Crystal record: AgSn4 (I4/mmm)

AgSn4 was derived from AgAl4 (I4/mmm) by replacing Al by Sn.

How was it computed?
We optimised the atoms and lattice with plane-wave r2SCAN in our DFT code, keeping the symmetry. For comparison we relaxed it with the hybrid HSE06 (our DFT code), PBEsol (our DFT code) and the machine-learned potential PET-OMat-S.

Computing times, on virtual CPUs of a shared AMD EPYC server
Method | k-points | One run
r2SCAN (our DFT code) | 11×11×11 | 80 s on 1 CPU
r2SCAN (VASP) | 11×11×11 | not given
PBEsol (our DFT code) | 11×11×11 | 52 s on 1 CPU
r2SCAN (our DFT code, second run) | 11×11×11 | 57 s on 1 CPU
HISS (our DFT code) | 9×9×9 | 53 s on 12 CPUs
HSE06 (our DFT code) | 9×9×9 | 38 s on 12 CPUs
PET-OMat-S | n/a | under 1 s on 1 CPU
One run is the wall time to compute the 5-atom cell from scratch, at fixed geometry with those k-points, plus any analysis of its bands, orbitals and charges, which differs between methods.

HSE06 tends to make a metal's bands too wide and its moments too large, so a GGA is often nearer to measurement. The density of states is a broadened average over interpolated bands, and can be 20% or more from the value at the Fermi level itself.

Where are the atoms?
data_AgSn4
_symmetry_space_group_name_H-M 'I4/mmm'
_symmetry_Int_Tables_number 139
_cell_length_a 3.248
_cell_length_b 3.248
_cell_length_c 23.921
_cell_angle_alpha 90
_cell_angle_beta 90
_cell_angle_gamma 90
loop_
_atom_site_label
_atom_site_fract_x
_atom_site_fract_y
_atom_site_fract_z
Sn1 0 0 0.198
Sn2 0 0 0.4169
Ag1 0 0 0

What does the calculation predict?
Property | r2SCAN | HSE06 | PBEsol | PET-OMat-S
Formation energy (eV/atom) | 0.205 | 0.135 | 0.005 | 0.032
Volume per atom (Å³) | 25.24 | 25.00 | 24.33 | 25.79
Bulk modulus (GPa) | n/a | n/a | 59 | 48
Density of states at E_F (states/eV per atom) | 0.44 | 0.39 | 0.46 | n/a
Highest phonon at Γ (cm⁻¹) | 108 | 109 | 113 | 107

It has no band gap in r2SCAN, and the states at the Fermi level are mainly Sn p. It has none in HISS or HSE06 either.

What is known of its stability?
At 0 K, r2SCAN finds it unstable, with imaginary vibration at the zone centre (down to 35i cm⁻¹). In r2SCAN it is unstable against its elements.